Relaxed structures: Y2Au2Sn

Films of Y2Au2Sn were cut with (100) or (101) faces. Each has the bulk's composition, and bare surfaces. The in-plane lattice was held at the bulk's, and all atoms relaxed.

Y2Au2Sn (P42/mnm), relaxed in r2SCAN+rVV10:
{"group": "P4_2/mnm", "cell": {"a": 7.848, "c": 7.466}, "sites": [["Au", "8j", 0.1269, 0.8731, 0.2764], ["Sn", "4d", 0, 0.5, 0.25], ["Y", "4f", 0.1593, 0.1593, 0], ["Y", "4g", 0.1835, 0.1835, 0.5]]}

The (100) surface of Y2Au2Sn (P42/mnm), 11.7 Å film, relaxed in r2SCAN:
30
Lattice="7.8811 0 0 0 7.5169 0 0 0 23.7265" pbc="T T F"
Y 5.604 0 6.773
Au 3.052 2.01 6.823
Au 3.052 5.507 6.823
Y 5.531 3.758 6.948
Sn 0.159 1.939 7.771
Sn 0.159 5.578 7.771
Au 4.927 1.66 8.997
Au 4.927 5.857 8.997
Y 2.424 0 9.107
Y 2.692 3.758 9.192
Y 6.458 3.758 10.493
Y 6.589 0 10.658
Au 0.995 2.001 10.814
Au 0.995 5.516 10.814
Sn 3.941 1.88 11.863
Sn 3.941 5.637 11.863
Au 6.886 2.001 12.912
Au 6.886 5.516 12.912
Y 1.292 0 13.069
Y 1.423 3.758 13.233
Y 5.189 3.758 14.535
Y 5.457 0 14.619
Au 2.954 1.66 14.729
Au 2.954 5.857 14.729
Sn 7.722 1.939 15.956
Sn 7.722 5.578 15.956
Y 2.35 3.758 16.778
Au 4.829 2.01 16.903
Au 4.829 5.507 16.903
Y 2.277 0 16.953

The (100) surface of Y2Au2Sn (P42/mnm), 11.7 Å film, relaxed in PBEsol:
30
Lattice="7.816 0 0 0 7.3989 0 0 0 23.7265" pbc="T T F"
Y 5.481 0 6.742
Au 2.972 1.974 6.905
Au 2.972 5.425 6.905
Y 5.442 3.699 6.982
Sn 0.119 1.899 7.837
Sn 0.119 5.5 7.837
Au 4.893 1.589 9.003
Au 4.893 5.81 9.003
Y 2.393 0 9.168
Y 2.731 3.699 9.247
Y 6.374 3.699 10.479
Y 6.562 0 10.682
Au 0.981 2.024 10.823
Au 0.981 5.375 10.823
Sn 3.908 1.804 11.863
Sn 3.908 5.595 11.863
Au 6.835 2.024 12.904
Au 6.835 5.375 12.904
Y 1.254 0 13.044
Y 1.442 3.699 13.247
Y 5.085 3.699 14.48
Y 5.423 0 14.559
Au 2.923 1.589 14.724
Au 2.923 5.81 14.724
Sn 7.697 1.899 15.889
Sn 7.697 5.5 15.889
Y 2.374 3.699 16.745
Au 4.844 1.974 16.822
Au 4.844 5.425 16.822
Y 2.335 0 16.984

The (101) surface of Y2Au2Sn (P42/mnm), 10.7 Å film, relaxed in r2SCAN:
40
Lattice="7.8811 0 0 0 10.891 0 0 0 22.0801" pbc="T T F"
Au 1.038 2.022 6.418
Au 2.902 7.468 6.418
Y 2.675 4.382 6.746
Y 1.266 9.828 6.746
Sn 3.919 1.268 7.019
Sn 0.022 6.714 7.019
Au 6.752 0.544 7.429
Y 6.427 3.463 7.435
Au 5.07 5.989 7.429
Y 5.394 8.909 7.435
Au 0.968 4.67 9.032
Au 2.972 10.116 9.032
Y 1.184 1.562 9.272
Y 2.756 7.007 9.272
Sn 3.902 3.762 9.707
Sn 0.039 9.208 9.707
Y 5.381 0.67 10.108
Y 6.441 6.115 10.108
Au 6.875 3.208 10.44
Au 4.947 8.654 10.44
Au 2.934 1.641 11.64
Au 1.007 7.087 11.64
Y 1.441 4.18 11.972
Y 2.5 9.625 11.972
Sn 7.842 1.087 12.373
Sn 3.98 6.533 12.373
Y 5.125 3.288 12.808
Y 6.697 8.733 12.808
Au 4.909 0.179 13.048
Au 6.913 5.624 13.048
Y 2.487 1.386 14.645
Y 1.454 6.832 14.645
Au 2.811 4.306 14.651
Au 1.129 9.751 14.651
Sn 7.859 3.581 15.061
Sn 3.963 9.026 15.061
Y 6.615 0.467 15.334
Y 5.207 5.913 15.334
Au 4.979 2.827 15.662
Au 6.843 8.273 15.662

The (101) surface of Y2Au2Sn (P42/mnm), 10.7 Å film, relaxed in PBEsol:
40
Lattice="7.816 0 0 0 10.7626 0 0 0 22.0801" pbc="T T F"
Au 1.052 2.083 6.562
Au 2.856 7.464 6.562
Y 2.75 4.415 6.703
Y 1.158 9.796 6.703
Sn 3.889 1.362 7.148
Sn 0.019 6.743 7.148
Y 6.361 3.478 7.428
Y 5.363 8.86 7.428
Au 6.714 0.619 7.622
Au 5.01 6 7.622
Au 0.954 4.497 8.897
Au 2.954 9.878 8.897
Y 1.243 1.46 9.359
Y 2.665 6.841 9.359
Sn 3.879 3.685 9.672
Sn 0.029 9.066 9.672
Y 5.287 0.601 10.198
Y 6.437 5.982 10.198
Au 6.816 3.073 10.329
Au 4.908 8.454 10.329
Au 2.908 1.719 11.751
Au 1 7.101 11.751
Y 1.379 4.192 11.882
Y 2.529 9.573 11.882
Sn 7.787 1.107 12.408
Sn 3.937 6.489 12.408
Y 5.151 3.333 12.721
Y 6.573 8.714 12.721
Au 4.862 0.296 13.184
Au 6.862 5.677 13.184
Au 2.806 4.173 14.459
Au 1.102 9.555 14.459
Y 2.453 1.314 14.652
Y 1.455 6.695 14.652
Sn 7.797 3.43 14.932
Sn 3.928 8.812 14.932
Y 6.658 0.377 15.377
Y 5.067 5.758 15.377
Au 4.96 2.709 15.518
Au 6.764 8.091 15.518

The (101) surface of Y2Au2Sn (P42/mnm), 10.7 Å film, relaxed in r2SCAN+rVV10:
40
Lattice="7.846 0 0 0 10.8388 0 0 0 22.0801" pbc="T T F"
Au 1.037 2.021 6.439
Au 2.886 7.44 6.439
Y 2.669 4.377 6.736
Y 1.254 9.796 6.736
Sn 3.901 1.28 7.047
Sn 0.022 6.699 7.047
Y 6.402 3.458 7.432
Y 5.367 8.877 7.432
Au 6.726 0.555 7.47
Au 5.042 5.974 7.47
Au 0.965 4.635 9.024
Au 2.958 10.054 9.024
Y 1.187 1.548 9.286
Y 2.736 6.967 9.286
Sn 3.886 3.744 9.704
Sn 0.037 9.164 9.704
Y 5.352 0.663 10.12
Y 6.417 6.083 10.12
Au 6.841 3.185 10.43
Au 4.928 8.604 10.43
Au 2.918 1.641 11.65
Au 1.005 7.06 11.65
Y 1.429 4.163 11.96
Y 2.494 9.582 11.96
Sn 7.809 1.082 12.376
Sn 3.96 6.501 12.376
Y 5.11 3.278 12.794
Y 6.659 8.698 12.794
Au 4.888 0.191 13.056
Au 6.881 5.611 13.056
Y 2.479 1.368 14.648
Au 2.803 4.271 14.61
Y 1.444 6.787 14.648
Au 1.12 9.691 14.61
Sn 7.824 3.546 15.033
Sn 3.945 8.966 15.033
Y 6.592 0.449 15.344
Y 5.177 5.869 15.344
Au 4.96 2.805 15.641
Au 6.809 8.225 15.641
